Computed properties of Mg4SnGeSi2O12 (P1)

Mg4SnGeSi2O12 was built from Mg2GeSiO6 (Cc; itself made from MgSiO3 by substitution) by replacing 50% of the Ge by Sn in an ordered pattern.

Method
PBEsol: plane-wave DFT (VASP), gave the structure
HSE06@PBE: hybrid DFT (GPAW), at the PBEsol geometry

Computing times, on virtual CPUs of a shared server
Method | k-points | One run
PBEsol (VASP) | 3×3×4 | not given
rSCAN (VASP) | 3×3×4 | not given
HSE06@PBE (GPAW) | 2×2×3 | 5 min on 4 CPUs
One run is the wall time to compute the 20-atom cell from scratch, at fixed geometry with those k-points, plus any analysis of its bands, orbitals and charges, which differs between methods.

Properties
Band gap (eV): PBEsol gives 2.83, HSE06@PBE gives 4.67
Formation energy (eV/atom): PBEsol gives −2.484
Volume per atom (Å³): PBEsol gives 11.91

In PBEsol the gap is indirect; the valence edge is mainly O p; the conduction edge is mainly O p, O s and Sn s. The force field rigid-ion Morse has no result, as it relaxes the crystal to another structure.

Stability
At 0 K, the machine-learned potential SevenNet-l3i5 finds no imaginary vibration in a supercell of 80 atoms.

Structure
The crystal is triclinic, P1 (No. 1), with a = 5.459 Å, b = 6.856 Å, c = 6.951 Å, α = 81.6°, β = 73.5°, γ = 73.3°. Its sites are O (0.854, 0.428, 0.300), (0.321, 0.315, 0.416), (0.178, 0.638, 0.109), (0.368, 0.860, 0.377), (0.097, 0.643, 0.672), (0.868, 0.004, 0.178), (0.596, 0.670, 0.647), (0.165, 0.978, 0.775), (0.635, 0.128, 0.666), (0.856, 0.378, 0.871), (0.345, 0.194, 0.031), (0.670, 0.785, 0.972); Mg (0.242, 0.253, 0.750), (0.275, 0.897, 0.096), (0.761, 0.736, 0.237), (0.767, 0.095, 0.904); Si (0.795, 0.620, 0.799), (0.298, 0.797, 0.618); Sn (0.705, 0.193, 0.386); Ge (0.205, 0.389, 0.197).